Relaxed structures from a DFT study of B on Be's site in BeO (P63mc)

They can include metastable forms and reference structures, such as a clean host or a free molecule. Learned potentials proposed many of the starting structures, and made any amorphous part.

A periodic cell (BBe51O52, charge +1), relaxed in r2SCAN:
104
Lattice="6.7271 6.991 0 -2.6908 9.3213 0 4.0363 2.3303 8.741" pbc="T T T"
B -0.001 1.553 0
Be 1.37 3.885 0.012
Be -0.003 6.214 0.004
Be 2.69 6.213 0.004
Be 5.4 6.191 0.014
Be -1.36 8.519 0.014
Be 1.344 8.545 0.003
Be 4.022 8.567 0.013
Be 0.009 10.902 0.012
Be 2.675 10.879 0
Be 5.35 10.871 0.013
Be 1.356 13.214 0.002
Be 4.038 13.191 0
O 6.726 8.545 1.517
O 1.343 3.883 1.645
O 4.036 3.888 1.65
O 2.69 6.215 1.65
O 5.385 6.217 1.647
O -1.347 8.546 1.647
O 1.344 8.546 1.649
O 4.036 8.545 1.647
O -0.004 10.879 1.646
O 2.687 10.874 1.648
O 5.38 10.871 1.647
O 4.038 13.204 1.648
O 0 6.214 1.65
Be 2.695 3.112 2.189
Be 1.345 5.444 2.189
Be 4.032 5.438 2.186
Be 0.004 7.764 2.19
Be 2.683 7.766 2.19
Be 5.356 7.755 2.179
Be -1.32 10.083 2.179
Be 1.348 10.096 2.189
Be 4.027 10.101 2.193
Be 6.726 10.128 2.179
Be 2.692 12.428 2.184
Be 5.381 12.432 2.189
Be 4.037 14.75 2.192
O 2.69 3.106 3.832
O 1.344 5.434 3.838
O 4.037 5.441 3.833
O -0.003 7.768 3.836
O 2.692 7.766 3.837
O 5.39 7.771 3.815
O 8.064 7.773 3.815
O 1.343 10.099 3.838
O 4.033 10.098 3.836
O 6.726 10.087 3.815
O 2.691 12.428 3.834
O 5.38 12.427 3.837
O 4.035 14.757 3.837
Be 4.037 3.885 4.346
Be 1.345 3.882 4.364
Be 2.689 6.214 4.369
Be 5.383 6.214 4.365
Be 1.344 8.543 4.371
Be 4.035 8.547 4.368
Be 6.726 8.544 4.372
Be -0.001 10.875 4.365
Be 2.689 10.876 4.37
Be 5.379 10.874 4.367
Be 4.036 13.204 4.37
Be 6.725 13.205 4.372
Be 5.38 15.535 4.368
O 4.035 3.885 6
O 2.696 6.205 6.032
O 5.372 6.213 6.028
O 1.349 8.544 6.024
O 4.037 8.545 6.019
O 6.726 8.545 6.019
O 9.419 8.554 6.028
O 2.69 10.886 6.033
O 5.386 10.874 6.019
O 8.079 10.869 6.027
O 4.026 13.206 6.032
O 6.723 13.204 6.024
O 5.381 15.542 6.021
Be 2.704 3.115 6.517
Be 4.035 5.422 6.519
Be 2.676 12.438 6.519
Be 4.038 14.765 6.55
Be 2.694 7.765 6.551
Be 5.379 7.77 6.553
Be 8.072 7.772 6.554
Be 1.347 10.093 6.551
Be 4.039 10.099 6.55
Be 6.727 10.097 6.554
Be 5.378 12.426 6.552
Be 8.066 12.429 6.551
Be 6.728 14.759 6.553
O 4.034 5.309 8.244
O 6.729 5.445 8.207
O 2.702 7.745 8.207
O 5.373 7.753 8.207
O 8.086 7.789 8.208
O 4.026 10.112 8.207
O 6.744 10.097 8.208
O 9.527 10.161 8.244
O 5.355 12.428 8.207
O 8.064 12.426 8.207
O 2.58 12.492 8.244
O 6.726 14.758 8.206
O 8.075 17.083 8.207

A periodic cell (BBe51O52, charge -1), relaxed in r2SCAN:
104
Lattice="6.7271 6.991 0 -2.6908 9.3213 0 4.0363 2.3303 8.741" pbc="T T T"
Be 5.662 6.263 0.113
Be -1.63 8.592 0.112
B -0.001 0.776 0.197
O 1.35 3.876 1.644
O 6.729 8.488 1.588
O 5.379 10.86 1.645
O 4.03 3.866 1.659
O 0.004 6.193 1.653
O 2.691 6.208 1.66
O -1.315 8.485 1.747
O 1.352 8.533 1.659
O 4.048 8.533 1.652
O -0.01 10.859 1.651
O 2.684 10.859 1.654
O 4.032 13.179 1.659
O 5.354 6.157 1.751
Be 6.729 10.085 2.108
Be 2.683 3.096 2.176
Be 1.345 5.425 2.172
Be 4.019 5.413 2.201
Be 0.017 7.734 2.196
Be 5.365 7.723 2.21
Be 2.698 7.757 2.18
Be -1.325 10.05 2.208
Be 1.342 10.084 2.183
Be 4.041 10.09 2.18
Be 2.685 12.416 2.186
Be 5.385 12.41 2.177
Be 4.037 14.727 2.237
O 2.688 3.099 3.829
O 1.342 5.427 3.829
O 4.024 5.43 3.849
O 2.7 7.761 3.83
O 5.387 7.769 3.846
O 8.074 7.762 3.845
O 1.343 10.09 3.837
O 4.034 10.093 3.835
O 6.726 10.077 3.803
O 2.689 12.422 3.837
O 5.382 12.415 3.835
O 0.012 7.747 3.85
O 4.041 14.742 3.873
Be 1.339 3.875 4.354
Be 4.032 3.887 4.371
Be 2.686 6.207 4.377
Be 5.378 6.207 4.384
Be 1.351 8.527 4.366
Be 4.035 8.544 4.381
Be 6.732 8.543 4.382
Be 0.003 10.876 4.38
Be 2.689 10.872 4.377
Be 5.384 10.861 4.365
Be 4.038 13.193 4.382
Be 6.727 13.19 4.374
Be 5.392 15.526 4.386
O 4.036 3.906 5.992
O 2.675 6.219 6.006
O 5.398 6.234 6.012
O 1.345 8.52 5.99
O 4.034 8.551 6.025
O 6.739 8.559 6.024
O 9.431 8.563 6.021
O 2.682 10.889 6.022
O 5.379 10.874 6.019
O 8.066 10.881 6.005
O 4.038 13.212 6.021
O 6.716 13.197 6.019
O 5.395 15.548 6.028
Be 2.709 3.15 6.539
Be 1.346 10.063 6.538
Be 2.669 12.468 6.544
Be 4.04 5.463 6.601
Be 2.692 7.761 6.562
Be 5.39 7.783 6.57
Be 8.098 7.791 6.597
Be 4.017 10.112 6.594
Be 6.729 10.108 6.565
Be 5.371 12.426 6.562
Be 8.071 12.434 6.556
Be 4.04 14.778 6.563
Be 6.726 14.752 6.558
O 8.065 16.905 8.125
O 6.745 5.477 8.205
O 4.048 5.616 8.151
O 2.688 7.767 8.203
O 5.411 7.821 8.206
O 8.098 7.794 8.22
O 4.022 10.114 8.216
O 6.743 10.127 8.21
O 9.443 10.25 8.162
O 5.353 12.435 8.209
O 8.053 12.454 8.202
O 2.662 12.575 8.165
O 6.708 14.729 8.207
Be 5.358 6.235 8.709
Be 4.03 8.569 8.728
Be 6.767 8.561 8.739
Be 5.345 10.874 8.739
Be 8.088 10.92 8.738
Be 6.708 13.198 8.736
Be 9.457 13.199 8.71
Be 4.014 13.255 8.736
Be 8.07 15.464 8.729
Be 5.393 15.574 8.736

A periodic cell (BBe51O52, atomic moments summing to 0.6 μB), relaxed in r2SCAN:
104
Lattice="6.7271 6.991 0 -2.6908 9.3213 0 4.0363 2.3303 8.741" pbc="T T T"
Be 2.707 6.225 0.005
Be 5.452 6.193 0.045
Be -1.412 8.519 0.043
Be 1.336 8.545 0.004
Be 4.04 8.584 0.011
Be -0.007 10.914 0.009
Be 1.347 13.216 0.001
B 0 0.938 0.198
O 1.349 3.879 1.645
O 6.729 8.492 1.578
O 5.379 10.867 1.647
O 4.031 3.873 1.654
O 0.003 6.202 1.652
O 2.692 6.211 1.657
O 5.363 6.182 1.694
O -1.324 8.51 1.692
O 1.35 8.538 1.655
O 4.046 8.538 1.654
O -0.008 10.865 1.653
O 2.687 10.867 1.652
O 4.033 13.194 1.655
Be 6.728 10.111 2.131
Be 2.685 3.104 2.184
Be 1.346 5.429 2.182
Be 4.019 5.418 2.201
Be 0.018 7.742 2.2
Be 5.35 7.73 2.214
Be 2.692 7.761 2.188
Be -1.311 10.056 2.213
Be 1.349 10.09 2.188
Be 4.039 10.098 2.186
Be 2.688 12.421 2.188
Be 5.382 12.419 2.183
Be 4.037 14.737 2.21
O 2.69 3.101 3.834
O 1.342 5.428 3.834
O 4.031 5.434 3.843
O 0.006 7.756 3.846
O 2.696 7.765 3.834
O 5.386 7.767 3.837
O 8.073 7.763 3.839
O 1.344 10.093 3.838
O 4.035 10.095 3.837
O 6.727 10.078 3.804
O 2.689 12.425 3.838
O 5.381 12.42 3.838
O 4.039 14.749 3.851
Be 1.341 3.876 4.36
Be 4.034 3.888 4.369
Be 2.686 6.21 4.377
Be 5.38 6.207 4.382
Be 1.349 8.535 4.371
Be 4.033 8.545 4.38
Be 6.729 8.543 4.379
Be 0.004 10.876 4.376
Be 2.69 10.873 4.373
Be 5.384 10.865 4.364
Be 4.036 13.196 4.377
Be 6.727 13.195 4.375
Be 5.386 15.525 4.382
O 4.036 3.899 6.009
O 2.679 6.22 6.012
O 5.392 6.227 6.014
O 1.345 8.537 6.01
O 4.036 8.551 6.025
O 6.736 8.552 6.023
O 9.425 8.557 6.026
O 2.687 10.886 6.027
O 5.384 10.873 6.021
O 8.075 10.874 6.019
O 4.03 13.206 6.031
O 6.72 13.2 6.024
O 5.387 15.543 6.028
Be 2.71 3.133 6.527
Be 1.347 10.081 6.543
Be 2.669 12.452 6.53
Be 4.036 5.461 6.597
Be 2.692 7.764 6.561
Be 5.386 7.774 6.564
Be 8.083 7.777 6.569
Be 4.031 10.104 6.567
Be 6.731 10.102 6.56
Be 5.376 12.426 6.559
Be 8.074 12.434 6.556
Be 4.033 14.77 6.56
Be 6.727 14.755 6.557
O 6.731 5.454 8.207
O 4.041 5.553 8.172
O 2.685 7.78 8.206
O 5.404 7.804 8.208
O 8.098 7.787 8.219
O 4.02 10.115 8.217
O 6.749 10.115 8.212
O 9.471 10.15 8.21
O 5.354 12.431 8.211
O 8.064 12.439 8.205
O 2.636 12.478 8.211
O 6.716 14.747 8.207
O 8.07 17.02 8.175
Be 5.354 6.222 8.718
Be 4.036 8.547 8.736
Be 6.717 13.203 8.74
Be 9.449 13.201 8.719
Be 8.07 15.501 8.738

A periodic cell (BBe111O112, charge +1), relaxed in r2SCAN:
224
Lattice="-1.3454 11.6517 -4.3705 -9.4179 6.991 4.3705 9.4179 -2.3303 8.741" pbc="T T T"
O -1.345 8.544 -2.716
O -2.688 10.876 -2.72
O -0.002 10.876 -2.72
O -4.034 13.208 -2.721
Be -1.345 10.088 -2.173
Be -2.72 12.412 -2.19
O -2.682 12.434 -0.558
O 0 2.978 -0.494
O -1.335 5.412 -0.53
O -2.688 7.762 -0.532
O 0 7.76 -0.532
O -4.034 10.099 -0.533
O -1.345 10.096 -0.534
O 1.344 10.098 -0.533
O -5.38 12.43 -0.533
O -6.731 14.765 -0.532
B 0.001 1.554 0.003
Be -1.377 3.883 0.018
Be -2.691 6.211 0.003
Be 0 6.211 0.007
Be -4.035 8.543 0.003
Be -1.345 8.54 0.006
Be 1.344 8.542 0.004
Be -5.381 10.876 0.002
Be -2.689 10.874 0.001
Be -0.001 10.873 0.001
Be 2.691 10.874 0.003
Be -6.728 13.208 0.002
Be -4.037 13.208 0
Be -8.075 15.537 0.002
Be -9.434 17.839 0.019
O 0 1.555 1.518
O -1.346 3.882 1.65
O 1.345 3.883 1.65
O -2.691 10.877 1.648
O 0.001 10.877 1.649
O -4.035 13.204 1.648
O -1.345 13.206 1.646
O -4.037 3.885 1.653
O -5.385 6.217 1.654
O -2.691 6.213 1.652
O -0.001 6.212 1.655
O 2.69 6.214 1.651
O -6.74 8.542 1.663
O -4.041 8.544 1.655
O -1.346 8.544 1.654
O 1.345 8.544 1.654
O 4.038 8.546 1.654
O -8.081 10.866 1.663
O -5.385 10.873 1.653
O 2.696 10.874 1.655
O -9.418 13.202 1.655
O -6.73 13.202 1.655
O -8.074 15.536 1.652
O -5.383 15.535 1.654
Be 1.375 0.76 2.18
Be -2.7 3.113 2.197
Be 0 3.142 2.181
Be 2.7 3.114 2.197
Be -4.039 5.441 2.188
Be -1.348 5.448 2.192
Be 1.347 5.448 2.191
Be 4.039 5.442 2.188
Be -5.384 7.767 2.184
Be -2.692 7.769 2.187
Be 0 7.771 2.189
Be 2.691 7.77 2.187
Be -6.724 10.1 2.183
Be -4.035 10.099 2.186
Be -1.345 10.099 2.186
Be 1.347 10.098 2.186
Be 4.038 10.097 2.184
Be -8.074 12.427 2.185
Be -5.381 12.429 2.185
Be -2.691 12.428 2.187
Be 0 12.428 2.187
Be -9.417 14.755 2.188
Be -6.727 14.757 2.187
Be -4.036 14.758 2.185
Be -8.065 17.082 2.192
O 1.337 0.782 3.812
O 4.034 0.777 3.837
O -2.693 3.109 3.837
O 0 3.098 3.812
O 2.692 3.11 3.837
O 5.382 3.108 3.839
O -4.043 5.442 3.838
O -1.346 5.436 3.837
O 1.346 5.437 3.837
O 4.04 5.444 3.838
O -6.744 5.46 3.84
O -5.408 7.772 3.84
O -2.697 7.767 3.838
O 0 7.768 3.839
O 2.697 7.771 3.838
O 5.399 7.79 3.84
O -6.726 10.1 3.841
O -4.037 10.097 3.838
O -1.344 10.098 3.837
O 1.352 10.099 3.838
O 4.063 10.102 3.84
O -8.083 12.404 3.84
O -5.383 12.428 3.838
O -2.691 12.429 3.838
O 0 12.429 3.838
O -6.731 14.754 3.839
O -4.035 14.759 3.839
O -8.184 7.834 3.877
Be 0 1.555 4.372
Be 2.692 1.556 4.371
Be 5.381 1.555 4.372
Be -4.04 3.887 4.375
Be -1.348 3.885 4.371
Be 1.348 3.885 4.37
Be 4.04 3.888 4.374
Be -5.384 6.217 4.377
Be -2.694 6.215 4.374
Be 0 6.216 4.373
Be 2.693 6.217 4.373
Be 5.385 6.216 4.373
Be -4.037 8.547 4.373
Be -1.347 8.545 4.371
Be 1.347 8.545 4.372
Be 4.039 8.546 4.376
Be 6.744 8.518 4.389
Be -6.711 8.574 4.389
Be -8.04 10.875 4.389
Be -5.368 10.882 4.374
Be -2.688 10.875 4.371
Be 0.002 10.875 4.371
Be 2.692 10.877 4.372
Be -6.726 13.203 4.372
Be -4.035 13.207 4.371
Be -1.345 13.204 4.37
Be -5.383 15.534 4.371
O 6.74 -0.78 6.034
O 2.69 1.553 6.019
O 5.385 1.551 6.024
O -1.344 3.882 6.018
O 1.343 3.883 6.018
O 4.037 3.884 6.024
O 6.73 3.88 6.026
O -5.384 6.215 6.025
O -2.692 6.214 6.024
O -0.001 6.214 6.024
O 2.692 6.215 6.023
O 5.383 6.215 6.023
O -6.729 8.547 6.02
O -4.038 8.545 6.023
O -1.347 8.545 6.023
O 1.347 8.545 6.024
O 4.038 8.546 6.025
O -5.381 10.877 6.024
O -2.69 10.876 6.024
O 0.001 10.875 6.024
O 2.692 10.876 6.022
O -4.034 13.211 6.025
O -1.345 13.21 6.024
O 1.343 13.21 6.025
O -2.687 15.548 6.033
Be 4.035 0.776 6.556
Be 6.724 0.778 6.553
Be 0 3.107 6.557
Be 2.69 3.107 6.555
Be 5.381 3.107 6.557
Be 8.075 3.105 6.555
Be -4.035 5.436 6.558
Be -1.347 5.437 6.551
Be 1.346 5.437 6.551
Be 4.036 5.437 6.557
Be 6.727 5.434 6.559
Be -5.373 7.765 6.562
Be -2.69 7.768 6.557
Be 0 7.77 6.551
Be 2.689 7.767 6.558
Be 5.375 7.761 6.562
Be -4.033 10.1 6.559
Be -1.345 10.098 6.556
Be 1.345 10.098 6.557
Be 4.027 10.096 6.561
Be -2.69 12.428 6.556
Be 0 12.428 6.556
Be 2.687 12.431 6.558
Be -4.036 14.762 6.555
Be -1.345 14.755 6.553
O 8.186 -1.488 8.248
O 4.037 0.777 8.209
O 6.726 0.778 8.212
O 0 3.109 8.211
O 2.69 3.108 8.21
O 5.383 3.107 8.209
O -4.036 5.437 8.211
O -1.347 5.436 8.206
O 1.347 5.437 8.206
O 4.037 5.439 8.21
O -2.69 7.767 8.212
O 0 7.77 8.207
O 2.69 7.767 8.213
O -1.345 10.098 8.212
O 1.346 10.098 8.211
O -2.691 12.43 8.21
O 0 12.43 8.21
O -1.345 14.758 8.212
Be 2.689 1.554 8.742
Be 5.37 1.561 8.745
Be -1.346 3.883 8.736
Be 1.347 3.883 8.736
Be 4.036 3.886 8.741
Be -2.692 6.214 8.737
Be 0 6.214 8.711
Be 2.692 6.214 8.737
Be -1.346 8.546 8.736
Be 1.346 8.546 8.737
Be -2.691 10.874 8.743
Be 0.001 10.874 8.742
Be -1.345 13.192 8.745
Be 6.711 -0.748 8.759
O 1.342 3.897 10.403
O 0 6.215 10.37
O -1.337 8.535 10.404
Be 2.691 3.111 10.925
Be -1.33 5.447 10.886
Be 1.331 5.447 10.886
Be 0 7.751 10.886

A periodic cell (BBe111O112, charge -1), relaxed in r2SCAN:
224
Lattice="-1.3454 11.6517 -4.3705 -9.4179 6.991 4.3705 9.4179 -2.3303 8.741" pbc="T T T"
O -1.346 8.525 -2.71
O -4.026 13.205 -2.717
O -2.723 10.824 -2.621
O 0.032 10.822 -2.621
Be -2.71 12.391 -2.162
Be -1.346 10.074 -2.131
O 0.001 3.311 -0.592
O -1.369 5.493 -0.534
O -2.702 7.782 -0.525
O 0.005 7.781 -0.526
O -4.053 10.094 -0.509
O -1.346 10.09 -0.494
O 1.364 10.093 -0.508
O -5.378 12.433 -0.535
O -2.691 12.432 -0.525
O -6.727 14.764 -0.535
Be -1.316 3.906 -0.033
Be -2.702 6.228 0.002
Be 0.003 6.224 -0.009
Be -4.048 8.546 0.011
Be -1.347 8.538 0.014
Be 1.357 8.544 0.01
Be -5.387 10.88 0.006
Be -2.699 10.869 0.009
Be 0.009 10.867 0.009
Be -6.725 13.213 -0.002
Be -4.039 13.215 0
Be -8.085 15.559 -0.002
Be -9.709 17.917 0.117
B -0.001 0.793 0.194
O 0 1.504 1.587
O -1.348 3.889 1.641
O 1.35 3.89 1.642
O -6.727 8.56 1.641
O -8.056 10.895 1.631
O -6.715 13.213 1.648
O -4.031 13.213 1.649
O -1.344 13.209 1.648
O -4.041 3.891 1.653
O -5.394 6.223 1.657
O -2.7 6.22 1.656
O 0.001 6.217 1.65
O 2.702 6.223 1.655
O -4.043 8.546 1.661
O -1.346 8.541 1.662
O 1.353 8.545 1.66
O 4.051 8.554 1.659
O -5.377 10.886 1.654
O -2.691 10.877 1.657
O 0.005 10.874 1.658
O 2.699 10.88 1.659
O -9.416 13.202 1.653
O -8.064 15.523 1.66
O -5.375 15.541 1.65
Be 0.001 3.105 2.103
Be 1.365 0.738 2.208
Be -2.687 3.115 2.176
Be 2.686 3.113 2.175
Be -4.049 5.445 2.191
Be -1.348 5.438 2.175
Be 1.35 5.44 2.174
Be 4.046 5.448 2.189
Be -5.398 7.774 2.193
Be -2.697 7.768 2.191
Be 0.005 7.766 2.187
Be 2.708 7.775 2.193
Be -6.731 10.116 2.186
Be -4.04 10.102 2.189
Be -1.344 10.098 2.187
Be 1.355 10.1 2.188
Be 4.054 10.107 2.193
Be -8.065 12.435 2.191
Be -5.377 12.438 2.188
Be -2.691 12.432 2.183
Be 0.003 12.43 2.182
Be -9.413 14.753 2.189
Be -6.719 14.76 2.187
Be -4.03 14.767 2.182
Be -8.052 17.067 2.203
O 1.345 0.777 3.846
O 4.034 0.775 3.836
O -2.694 3.113 3.83
O 0 3.095 3.799
O 2.691 3.108 3.83
O 5.374 3.097 3.833
O -6.744 5.443 3.849
O -4.046 5.448 3.839
O -1.346 5.44 3.83
O 1.347 5.44 3.829
O 4.039 5.44 3.837
O -5.406 7.784 3.841
O -2.697 7.771 3.839
O 0.004 7.771 3.837
O 2.704 7.777 3.839
O -8.101 7.921 3.794
O -6.71 10.14 3.832
O -4.034 10.104 3.837
O -1.341 10.1 3.835
O 1.356 10.101 3.836
O 4.061 10.117 3.84
O -5.365 12.448 3.839
O -2.689 12.43 3.828
O 0.005 12.429 3.827
O -8.045 12.484 3.835
O -6.708 14.776 3.842
O -4.024 14.769 3.834
O 5.403 7.777 3.851
Be -1.342 3.882 4.349
Be 1.342 3.882 4.349
Be -8.1 10.896 4.338
Be 4.046 -0.776 4.379
Be 0 1.558 4.368
Be 2.694 1.558 4.37
Be 5.379 1.552 4.369
Be -4.043 3.894 4.367
Be 4.036 3.889 4.366
Be -5.43 6.217 4.371
Be -2.699 6.215 4.366
Be 0.001 6.215 4.362
Be 2.699 6.221 4.364
Be 5.397 6.239 4.367
Be -4.051 8.548 4.368
Be -1.346 8.546 4.366
Be 1.358 8.547 4.368
Be 4.086 8.549 4.371
Be -6.752 8.597 4.368
Be -5.379 10.895 4.37
Be -2.69 10.877 4.367
Be 0.007 10.876 4.367
Be 2.706 10.881 4.37
Be -6.714 13.224 4.373
Be -4.025 13.219 4.377
Be -1.342 13.2 4.358
Be -5.366 15.546 4.38
Be 7.016 8.595 4.486
O 6.729 -0.761 6.012
O 2.69 1.556 6.02
O 5.373 1.559 6.019
O -1.339 3.886 6.007
O 1.341 3.884 6.007
O 4.029 3.884 6.019
O 6.717 3.883 6.022
O -5.377 6.213 6.03
O -2.688 6.217 6.016
O 0 6.217 6.012
O 2.689 6.215 6.016
O 5.373 6.203 6.028
O -6.736 8.542 6.024
O -4.041 8.544 6.018
O -1.347 8.545 6.013
O 1.347 8.547 6.015
O 4.034 8.547 6.029
O -5.378 10.882 6.023
O -2.692 10.868 6.015
O 0.004 10.868 6.013
O 2.695 10.88 6.02
O -4.024 13.215 6.025
O -1.343 13.177 5.987
O 1.338 13.212 6.025
O -2.676 15.557 6.024
Be -1.343 5.44 6.547
Be 1.345 5.44 6.547
Be 0.001 7.773 6.548
Be 2.691 7.771 6.55
Be -1.344 14.726 6.538
Be 4.038 0.782 6.56
Be 6.732 0.795 6.555
Be 0.001 3.112 6.552
Be 2.686 3.111 6.552
Be 5.375 3.111 6.557
Be 8.068 3.112 6.561
Be -4.032 5.442 6.554
Be 4.032 5.435 6.553
Be 6.721 5.434 6.56
Be 5.361 7.747 6.573
Be -5.385 7.764 6.551
Be -2.692 7.77 6.55
Be -4.039 10.097 6.553
Be -1.344 10.097 6.552
Be 1.351 10.099 6.552
Be 4.039 10.1 6.552
Be -2.689 12.422 6.555
Be 0.002 12.421 6.555
Be 2.686 12.438 6.559
Be -4.007 14.779 6.598
O -1.345 14.564 8.129
O 8.101 -1.396 8.165
O 4.032 0.786 8.209
O 6.711 0.82 8.202
O 0.002 3.111 8.202
O 2.682 3.112 8.204
O 5.365 3.123 8.209
O -4.027 5.445 8.207
O -1.342 5.444 8.195
O 1.344 5.442 8.195
O 4.027 5.44 8.207
O -2.694 7.771 8.197
O 0.001 7.779 8.19
O 2.691 7.771 8.199
O -1.346 10.093 8.199
O 1.355 10.095 8.199
O -2.703 12.386 8.204
O 0.015 12.386 8.205
Be 6.752 -0.721 8.739
Be 2.688 1.562 8.747
Be 5.379 1.572 8.742
Be -1.338 3.896 8.749
Be 1.342 3.893 8.749
Be 4.022 3.89 8.749
Be -2.685 6.222 8.737
Be 0.002 6.233 8.73
Be 2.687 6.222 8.736
Be -1.346 8.547 8.739
Be 1.349 8.548 8.739
Be -2.7 10.858 8.742
Be 0.01 10.858 8.742
Be -1.343 13.123 8.732
O 1.334 3.903 10.394
O 0.002 6.249 10.355
O -1.36 8.562 10.371
Be -1.32 5.487 10.91
Be 1.323 5.485 10.91
Be 2.666 3.125 10.967
Be 0.002 7.803 10.969
